Relaxed structures: Ti7Nb3Si6

In Ti7Nb3Si6, one Ti atom in 14 (15-fold site) was replaced by Sc, Zr or Hf. All runs used one cell of 32 atoms, in which the atoms and the lattice relaxed.

Ti7Nb3Si6 (P-62m), relaxed in PBEsol (VASP):
{"group": "P-62m", "cell": {"a": 7.438, "c": 5.059}, "sites": [["Nb", "3f", 0, 0.7531, 0], ["Si", "3f", 0, 0.3974, 0], ["Si", "3g", 0, 0.6061, 0.5], ["Ti", "3g", 0, 0.2486, 0.5], ["Ti", "4h", "1/3", "2/3", 0.2511]]}

Sc substituting for Ti (15-fold site) in Ti7Nb3Si6 (P-62m), 1 in 14, relaxed in r2SCAN (VASP):
{"group": "Amm2", "cell": {"a": 10.258, "b": 13.122, "c": 7.438}, "sites": [["Nb", "4c", 0.2531, 0, 0.2415], ["Nb", "8f", 0.2467, 0.1272, 0.8727], ["Sc", "2b", 0.5, 0, 0.7696], ["Si", "2a", 0, 0, 0.3931], ["Si", "2b", 0.5, 0, 0.3929], ["Si", "4c", 0.2453, 0, 0.603], ["Si", "4d", 0, 0.1967, 0.8023], ["Si", "4e", 0.5, 0.1994, 0.8058], ["Si", "8f", 0.25, 0.1976, 0.197], ["Ti", "2a", 0, 0, 0.755], ["Ti", "4d", 0, 0.1266, 0.1248], ["Ti", "4e", 0.5, 0.1278, 0.1302], ["Ti", "8f", 0.1239, 0.1665, 0.4985], ["Ti", "8f", 0.3744, 0.1654, 0.5004]]}

Sc substituting for Ti (15-fold site) in Ti7Nb3Si6 (P-62m), 1 in 14, relaxed in PBEsol (VASP):
{"group": "Amm2", "cell": {"a": 10.166, "b": 13.036, "c": 7.393}, "sites": [["Nb", "4c", 0.2532, 0, 0.2398], ["Nb", "8f", 0.2467, 0.1263, 0.8735], ["Sc", "2b", 0.5, 0, 0.7702], ["Si", "2a", 0, 0, 0.3934], ["Si", "2b", 0.5, 0, 0.3936], ["Si", "4c", 0.2455, 0, 0.6017], ["Si", "4d", 0, 0.1969, 0.8022], ["Si", "4e", 0.5, 0.1996, 0.8057], ["Si", "8f", 0.2501, 0.198, 0.1974], ["Ti", "2a", 0, 0, 0.7552], ["Ti", "4d", 0, 0.1265, 0.1247], ["Ti", "4e", 0.5, 0.1275, 0.13], ["Ti", "8f", 0.1239, 0.1665, 0.4985], ["Ti", "8f", 0.3745, 0.1654, 0.5005]]}

Zr substituting for Ti (15-fold site) in Ti7Nb3Si6 (P-62m), 1 in 14, relaxed in r2SCAN (VASP):
{"group": "Amm2", "cell": {"a": 10.236, "b": 13.22, "c": 7.394}, "sites": [["Nb", "4c", 0.2529, 0, 0.233], ["Nb", "8f", 0.2471, 0.1283, 0.8707], ["Si", "2a", 0, 0, 0.3952], ["Si", "2b", 0.5, 0, 0.3947], ["Si", "4c", 0.2458, 0, 0.6006], ["Si", "4d", 0, 0.1964, 0.8038], ["Si", "4e", 0.5, 0.2009, 0.8063], ["Si", "8f", 0.2507, 0.1976, 0.1962], ["Ti", "2a", 0, 0, 0.7636], ["Ti", "4d", 0, 0.1273, 0.1275], ["Ti", "4e", 0.5, 0.1282, 0.1303], ["Ti", "8f", 0.124, 0.1661, 0.4985], ["Ti", "8f", 0.3746, 0.1646, 0.5009], ["Zr", "2b", 0.5, 0, 0.7784]]}

Zr substituting for Ti (15-fold site) in Ti7Nb3Si6 (P-62m), 1 in 14, relaxed in PBEsol (VASP):
{"group": "Amm2", "cell": {"a": 10.146, "b": 13.144, "c": 7.343}, "sites": [["Nb", "4c", 0.2531, 0, 0.2302], ["Nb", "8f", 0.2471, 0.1277, 0.8711], ["Si", "2a", 0, 0, 0.3957], ["Si", "2b", 0.5, 0, 0.3951], ["Si", "4c", 0.2457, 0, 0.5993], ["Si", "4d", 0, 0.1965, 0.804], ["Si", "4e", 0.5, 0.2012, 0.8063], ["Si", "8f", 0.2508, 0.1979, 0.1964], ["Ti", "2a", 0, 0, 0.7649], ["Ti", "4d", 0, 0.1273, 0.1278], ["Ti", "4e", 0.5, 0.128, 0.1303], ["Ti", "8f", 0.1239, 0.166, 0.4986], ["Ti", "8f", 0.3747, 0.1645, 0.501], ["Zr", "2b", 0.5, 0, 0.7803]]}

Hf substituting for Ti (15-fold site) in Ti7Nb3Si6 (P-62m), 1 in 14, relaxed in r2SCAN (VASP):
{"group": "Amm2", "cell": {"a": 10.226, "b": 13.179, "c": 7.405}, "sites": [["Hf", "2b", 0.5, 0, 0.7734], ["Nb", "4c", 0.2525, 0, 0.2358], ["Nb", "8f", 0.2482, 0.1278, 0.8712], ["Si", "2a", 0, 0, 0.3952], ["Si", "2b", 0.5, 0, 0.3951], ["Si", "4c", 0.2466, 0, 0.6011], ["Si", "4d", 0, 0.1964, 0.8038], ["Si", "4e", 0.5, 0.2, 0.806], ["Si", "8f", 0.2504, 0.1976, 0.1964], ["Ti", "2a", 0, 0, 0.7621], ["Ti", "4d", 0, 0.1269, 0.127], ["Ti", "4e", 0.5, 0.1277, 0.1294], ["Ti", "8f", 0.1241, 0.1662, 0.4988], ["Ti", "8f", 0.3748, 0.1651, 0.5007]]}

Hf substituting for Ti (15-fold site) in Ti7Nb3Si6 (P-62m), 1 in 14, relaxed in PBEsol (VASP):
{"group": "Amm2", "cell": {"a": 10.139, "b": 13.113, "c": 7.35}, "sites": [["Hf", "2b", 0.5, 0, 0.7762], ["Nb", "4c", 0.2528, 0, 0.2323], ["Nb", "8f", 0.2481, 0.1273, 0.8714], ["Si", "2a", 0, 0, 0.3957], ["Si", "2b", 0.5, 0, 0.3954], ["Si", "4c", 0.2462, 0, 0.5997], ["Si", "4d", 0, 0.1965, 0.8039], ["Si", "4e", 0.5, 0.2005, 0.8062], ["Si", "8f", 0.2506, 0.1979, 0.1966], ["Ti", "2a", 0, 0, 0.7638], ["Ti", "4d", 0, 0.1271, 0.1275], ["Ti", "4e", 0.5, 0.1277, 0.1296], ["Ti", "8f", 0.124, 0.1661, 0.4988], ["Ti", "8f", 0.3748, 0.1648, 0.5008]]}
